Ag4Al5 (I4/mmm)

The starting structure is a calculated one from the Alexandria database (agm003268417).

Method
We optimised the atoms and lattice with plane-wave r2SCAN in our DFT code, keeping the symmetry. For comparison we relaxed it with PBEsol (our DFT code) and the machine-learned potential PET-OMat-S.

Computing times, on virtual CPUs of a shared AMD EPYC server
Method | k-points | One run
r2SCAN (our DFT code) | 9×9×9 | 48 s on 1 CPU
r2SCAN (VASP) | 9×9×9 | not given
PBEsol (our DFT code) | 9×9×9 | 36 s on 1 CPU
MGGAC (VASP) | 9×9×9 | not given
r2SCAN (our DFT code, second run) | 9×9×9 | 34 s on 1 CPU
HSE06 (our DFT code) | 9×9×9 | 36 s on 16 CPUs
PET-OMat-S | n/a | under 1 s on 1 CPU
One run is the wall time to compute the 9-atom cell from scratch, at fixed geometry with those k-points, plus any analysis of its bands, orbitals and charges, which differs between methods.

The density of states is a broadened average over interpolated bands, and can be 20% or more from the value at the Fermi level itself.

Properties
Property | r2SCAN | PBEsol | PET-OMat-S
Formation energy (eV/atom) | 0.032 | −0.022 | −0.015
Volume per atom (Å³) | 16.52 | 16.31 | 16.89
Bulk modulus (GPa) | n/a | 100 | n/a
Density of states at E_F (states/eV per atom) | 0.33 | 0.35 | n/a
Highest phonon at Γ (cm⁻¹) | n/a | 271 | 256

It has no band gap in r2SCAN. It has none in HSE06 either.

Stability
At 0 K, PBEsol finds no imaginary vibration at the zone centre, though PET-OMat-S finds almost no stiffness against one strain. In r2SCAN it is unstable against its elements.

Structure
The crystal is tetragonal (I4/mmm). Its primitive cell in fractional coordinates:
a, b, c = 6.404, 6.404, 6.404 Å; α, β, γ = 95.66°, 95.66°, 143.39°
Al 0 0 0
Al 0.3336 0.3336 0.6672
Al 0.6664 0.6664 0.3328
Al 0.3336 0.6664 0
Al 0.6664 0.3336 0
Ag 0 0.3229 0.3229
Ag 0 0.6771 0.6771
Ag 0.3229 0 0.3229
Ag 0.6771 0 0.6771